Relaxed structures: W2MoO9

Biaxial strain was applied to W2MoO9 in the (001) plane. Positive strain is tensile. Indices refer to the conventional cell of the ordered crystal (Cmmm). On the hexagonal axes of the simpler crystal in which Mo and W aren't told apart, (001) is of the type {0001}. The atoms and the rest of the lattice relaxed, so that the only stress is the imposed one.

W2MoO9 (Cmmm), +1.2% biaxial strain in the (001) plane, relaxed in PBEsol (VASP):
{"group": "Cmmm", "cell": {"a": 7.496, "b": 12.951, "c": 3.798}, "sites": [["Mo", "2b", 0, 0.5, 0], ["O", "2c", 0, 0.5, 0.5], ["O", "4f", 0.25, 0.25, 0.5], ["O", "4i", 0, 0.2161, 0], ["O", "8p", 0.1745, 0.3919, 0], ["W", "4e", 0.25, 0.25, 0]]}

W2MoO9 (Cmmm), +2.4% biaxial strain in the (001) plane, relaxed in PBEsol (VASP):
{"group": "Cmmm", "cell": {"a": 7.585, "b": 13.104, "c": 3.792}, "sites": [["Mo", "2b", 0, 0.5, 0], ["O", "2c", 0, 0.5, 0.5], ["O", "4f", 0.25, 0.25, 0.5], ["O", "4i", 0, 0.2177, 0], ["O", "8p", 0.1723, 0.3911, 0], ["W", "4e", 0.25, 0.25, 0]]}

W2MoO9 (Cmmm), +3.6% biaxial strain in the (001) plane, relaxed in PBEsol (VASP):
{"group": "Cmmm", "cell": {"a": 7.674, "b": 13.258, "c": 3.787}, "sites": [["Mo", "2b", 0, 0.5, 0], ["O", "2c", 0, 0.5, 0.5], ["O", "4f", 0.25, 0.25, 0.5], ["O", "4i", 0, 0.2192, 0], ["O", "8p", 0.1704, 0.3903, 0], ["W", "4e", 0.25, 0.25, 0]]}

W2MoO9 (Cmmm), +3.6% biaxial strain in the (001) plane, other dimensions held, relaxed in PBEsol (VASP):
{"group": "Cmmm", "cell": {"a": 7.674, "b": 13.258, "c": 3.803}, "sites": [["Mo", "2b", 0, 0.5, 0], ["O", "2c", 0, 0.5, 0.5], ["O", "4f", 0.25, 0.25, 0.5], ["O", "4i", 0, 0.2193, 0], ["O", "8p", 0.1703, 0.3903, 0], ["W", "4e", 0.25, 0.25, 0]]}
